Relaxed structures: RhHg2

In RhHg2, one Hg atom in 16 was replaced by Mg, Zn or Cd. All runs used one cell of 24 atoms, in which the atoms and the lattice relaxed.

RhHg2 (P4/mmm), relaxed in r2SCAN:
{"group": "P4/mmm", "cell": {"a": 4.583, "c": 3.034}, "sites": [["Hg", "2e", 0, 0.5, 0.5], ["Rh", "1a", 0, 0, 0]]}

RhHg2 (P4/mmm), relaxed in PBEsol:
{"group": "P4/mmm", "cell": {"a": 4.559, "c": 2.992}, "sites": [["Hg", "2e", 0, 0.5, 0.5], ["Rh", "1a", 0, 0, 0]]}

RhHg2 (P4/mmm), relaxed in HSE12s:
{"group": "P4/mmm", "cell": {"a": 4.562, "c": 3.052}, "sites": [["Hg", "2e", 0, 0.5, 0.5], ["Rh", "1a", 0, 0, 0]]}

RhHg2 (P4/mmm), relaxed in HSE06:
{"group": "P4/mmm", "cell": {"a": 4.574, "c": 3.046}, "sites": [["Hg", "2e", 0, 0.5, 0.5], ["Rh", "1a", 0, 0, 0]]}

Mg substituting for Hg in RhHg2 (P4/mmm), 1 in 16, relaxed in r2SCAN:
{"group": "Immm", "cell": {"a": 9.137, "b": 9.163, "c": 12.107}, "sites": [["Hg", "2a", 0, 0, 0], ["Hg", "2b", 0, 0.5, 0.5], ["Hg", "2d", 0, 0.5, 0], ["Hg", "4i", 0, 0, 0.253], ["Hg", "4j", 0, 0.5, 0.2506], ["Hg", "8k", 0.25, 0.25, 0.25], ["Hg", "8n", 0.2414, 0.2492, 0.5], ["Mg", "2c", 0, 0, 0.5], ["Rh", "8m", 0.2481, 0, 0.3761], ["Rh", "8m", 0.2495, 0, 0.1251]]}

Mg substituting for Hg in RhHg2 (P4/mmm), 1 in 16, relaxed in PBEsol:
{"group": "Immm", "cell": {"a": 9.096, "b": 9.114, "c": 11.946}, "sites": [["Hg", "2a", 0, 0, 0], ["Hg", "2b", 0, 0.5, 0.5], ["Hg", "2d", 0, 0.5, 0], ["Hg", "4i", 0, 0, 0.2524], ["Hg", "4j", 0, 0.5, 0.2508], ["Hg", "8k", 0.25, 0.25, 0.25], ["Hg", "8n", 0.243, 0.2493, 0.5], ["Mg", "2c", 0, 0, 0.5], ["Rh", "8m", 0.2489, 0, 0.3758], ["Rh", "8m", 0.2495, 0, 0.1252]]}

Mg substituting for Hg in RhHg2 (P4/mmm), 1 in 16, relaxed in HSE12s:
{"group": "Immm", "cell": {"a": 9.084, "b": 9.122, "c": 12.189}, "sites": [["Hg", "2a", 0, 0, 0], ["Hg", "2b", 0, 0.5, 0.5], ["Hg", "2d", 0, 0.5, 0], ["Hg", "4i", 0, 0, 0.2517], ["Hg", "4j", 0, 0.5, 0.2503], ["Hg", "8k", 0.25, 0.25, 0.25], ["Hg", "8n", 0.2432, 0.2495, 0.5], ["Mg", "2c", 0, 0, 0.5], ["Rh", "8m", 0.247, 0, 0.3765], ["Rh", "8m", 0.2499, 0, 0.1253]]}

Mg substituting for Hg in RhHg2 (P4/mmm), 1 in 16, relaxed in HSE06:
{"group": "Immm", "cell": {"a": 9.109, "b": 9.145, "c": 12.166}, "sites": [["Hg", "2a", 0, 0, 0], ["Hg", "2b", 0, 0.5, 0.5], ["Hg", "2d", 0, 0.5, 0], ["Hg", "4i", 0, 0, 0.2519], ["Hg", "4j", 0, 0.5, 0.2505], ["Hg", "8k", 0.25, 0.25, 0.25], ["Hg", "8n", 0.2428, 0.2494, 0.5], ["Mg", "2c", 0, 0, 0.5], ["Rh", "8m", 0.2474, 0, 0.3763], ["Rh", "8m", 0.2499, 0, 0.1252]]}

Zn substituting for Hg in RhHg2 (P4/mmm), 1 in 16, relaxed in r2SCAN:
{"group": "Immm", "cell": {"a": 9.062, "b": 9.177, "c": 12.094}, "sites": [["Hg", "2a", 0, 0, 0], ["Hg", "2b", 0, 0.5, 0.5], ["Hg", "2d", 0, 0.5, 0], ["Hg", "4i", 0, 0, 0.2517], ["Hg", "4j", 0, 0.5, 0.2464], ["Hg", "8k", 0.25, 0.25, 0.25], ["Hg", "8n", 0.2386, 0.2507, 0.5], ["Rh", "8m", 0.2417, 0, 0.3797], ["Rh", "8m", 0.2492, 0.5, 0.3742], ["Zn", "2c", 0, 0, 0.5]]}

Zn substituting for Hg in RhHg2 (P4/mmm), 1 in 16, relaxed in PBEsol:
{"group": "Immm", "cell": {"a": 9.022, "b": 9.128, "c": 11.93}, "sites": [["Hg", "2a", 0, 0, 0], ["Hg", "2b", 0, 0.5, 0.5], ["Hg", "2d", 0, 0.5, 0], ["Hg", "4i", 0, 0, 0.2516], ["Hg", "4j", 0, 0.5, 0.2466], ["Hg", "8k", 0.25, 0.25, 0.25], ["Hg", "8n", 0.2396, 0.2507, 0.5], ["Rh", "8m", 0.2425, 0, 0.3793], ["Rh", "8m", 0.2493, 0.5, 0.3742], ["Zn", "2c", 0, 0, 0.5]]}

Zn substituting for Hg in RhHg2 (P4/mmm), 1 in 16, relaxed in HSE12s:
{"group": "Immm", "cell": {"a": 9.028, "b": 9.132, "c": 12.172}, "sites": [["Hg", "2a", 0, 0, 0], ["Hg", "2b", 0, 0.5, 0.5], ["Hg", "2d", 0, 0.5, 0], ["Hg", "4i", 0, 0, 0.2512], ["Hg", "4j", 0, 0.5, 0.247], ["Hg", "8k", 0.25, 0.25, 0.25], ["Hg", "8n", 0.241, 0.2506, 0.5], ["Rh", "8m", 0.2423, 0, 0.3792], ["Rh", "8m", 0.2492, 0.5, 0.3742], ["Zn", "2c", 0, 0, 0.5]]}

Zn substituting for Hg in RhHg2 (P4/mmm), 1 in 16, relaxed in HSE06:
{"group": "Immm", "cell": {"a": 9.05, "b": 9.156, "c": 12.148}, "sites": [["Hg", "2a", 0, 0, 0], ["Hg", "2b", 0, 0.5, 0.5], ["Hg", "2d", 0, 0.5, 0], ["Hg", "4i", 0, 0, 0.2513], ["Hg", "4j", 0, 0.5, 0.2471], ["Hg", "8k", 0.25, 0.25, 0.25], ["Hg", "8n", 0.2407, 0.2506, 0.5], ["Rh", "8m", 0.2423, 0, 0.3792], ["Rh", "8m", 0.2492, 0.5, 0.3743], ["Zn", "2c", 0, 0, 0.5]]}

Cd substituting for Hg in RhHg2 (P4/mmm), 1 in 16, relaxed in r2SCAN:
{"group": "Immm", "cell": {"a": 9.159, "b": 9.161, "c": 12.13}, "sites": [["Cd", "2c", 0, 0, 0.5], ["Hg", "2a", 0, 0, 0], ["Hg", "2b", 0, 0.5, 0.5], ["Hg", "2d", 0, 0.5, 0], ["Hg", "4i", 0, 0, 0.2513], ["Hg", "4j", 0, 0.5, 0.2505], ["Hg", "8k", 0.25, 0.25, 0.25], ["Hg", "8n", 0.2458, 0.2494, 0.5], ["Rh", "8m", 0.2497, 0, 0.1249], ["Rh", "8m", 0.2499, 0, 0.375]]}

Cd substituting for Hg in RhHg2 (P4/mmm), 1 in 16, relaxed in PBEsol:
{"group": "Immm", "cell": {"a": 9.112, "b": 9.114, "c": 11.964}, "sites": [["Cd", "2c", 0, 0, 0.5], ["Hg", "2a", 0, 0, 0], ["Hg", "2b", 0, 0.5, 0.5], ["Hg", "2d", 0, 0.5, 0], ["Hg", "4i", 0, 0, 0.2511], ["Hg", "4j", 0, 0.5, 0.2505], ["Hg", "8k", 0.25, 0.25, 0.25], ["Hg", "8n", 0.2465, 0.2495, 0.5], ["Rh", "8m", 0.2497, 0, 0.125], ["Rh", "8m", 0.25, 0.5, 0.1251]]}

Cd substituting for Hg in RhHg2 (P4/mmm), 1 in 16, relaxed in HSE12s:
{"group": "Immm", "cell": {"a": 9.117, "b": 9.119, "c": 12.208}, "sites": [["Cd", "2c", 0, 0, 0.5], ["Hg", "2a", 0, 0, 0], ["Hg", "2b", 0, 0.5, 0.5], ["Hg", "2d", 0, 0.5, 0], ["Hg", "4i", 0, 0, 0.2509], ["Hg", "4j", 0, 0.5, 0.2507], ["Hg", "8k", 0.25, 0.25, 0.25], ["Hg", "8n", 0.2473, 0.2495, 0.5], ["Rh", "8m", 0.2498, 0, 0.125], ["Rh", "8m", 0.2499, 0, 0.3749]]}

Cd substituting for Hg in RhHg2 (P4/mmm), 1 in 16, relaxed in HSE06:
{"group": "Immm", "cell": {"a": 9.141, "b": 9.142, "c": 12.184}, "sites": [["Cd", "2c", 0, 0, 0.5], ["Hg", "2a", 0, 0, 0], ["Hg", "2b", 0, 0.5, 0.5], ["Hg", "2d", 0, 0.5, 0], ["Hg", "4i", 0, 0, 0.2509], ["Hg", "4j", 0, 0.5, 0.2507], ["Hg", "8k", 0.25, 0.25, 0.25], ["Hg", "8n", 0.2471, 0.2495, 0.5], ["Rh", "8m", 0.2498, 0, 0.125], ["Rh", "8m", 0.25, 0.5, 0.1252]]}
